Computed properties of GaAl3As3Bi (R3m)

This crystal was built from GaAl3As3Sb (R3m; itself made from AlAs by substitution) by replacing Sb by Bi.

We optimised the atoms and lattice with plane-wave r2SCAN in VASP, keeping the symmetry. We then ran the hybrid HSE06 (VASP) on the result. For comparison we relaxed it with PBEsol (VASP) and the machine-learned potential PET-MAD-S 1.6+D3(BJ).

Computing times, on virtual CPUs of a shared Intel Xeon server
Method | k-points | One run
r2SCAN (VASP) | 7×7×7 | 4.6 min on 1 CPU
PBEsol (VASP) | 7×7×7 | 2.4 min on 1 CPU
r2SCAN+SOC (VASP) | 7×7×7 | 14 min on 6 CPUs
HSE06 (VASP) | 4×4×4 | 4.2 min on 12 CPUs
PET-MAD-S 1.6+D3(BJ) | n/a | under 1 s on 1 CPU
One run is the wall time to compute the 8-atom cell from scratch, at fixed geometry with those k-points, plus any analysis of its bands, orbitals and charges, which differs between methods.

Spin-orbit coupling is left out of the properties listed below, though the crystal holds Bi.

The crystal is trigonal (R3m). Its primitive cell in POSCAR format:
GaAl3As3Bi
1.0
2.0635 3.5742 0
-2.0635 3.5742 0
0 -2.3828 13.5362
Al Ga As Bi
3 1 3 1
Direct
0.2519 0.2519 0.7557
0.5059 0.5059 0.5178
0.7444 0.7444 0.2332
0.9983 0.9983 0.9948
0.3125 0.3125 0.9374
0.5664 0.5664 0.6993
0.0591 0.0591 0.1773
0.8115 0.8115 0.4346

Ga has 4 As at 2.47 to 2.51 Å.

At 0 K, PBEsol finds no imaginary vibration at the zone centre.

Property | r2SCAN | HSE06 | PBEsol | PET-MAD-S 1.6+D3(BJ)
Band gap (eV) | 0.00 | 0.16 | 0.00 | n/a
Formation energy (eV/atom) | −0.372 | n/a | −0.218 | −0.350
Volume per atom (Å³) | 24.96 | n/a | 24.94 | 24.63
Bulk modulus (GPa) | 64 | n/a | 61 | 61
Shear modulus (GPa) | 37 | n/a | 31 | 34
Debye temperature from elasticity (K) | 312 | n/a | 288 | 300
Highest TO phonon at Γ (cm⁻¹) | n/a | n/a | 360 | 379

It has no band gap in r2SCAN.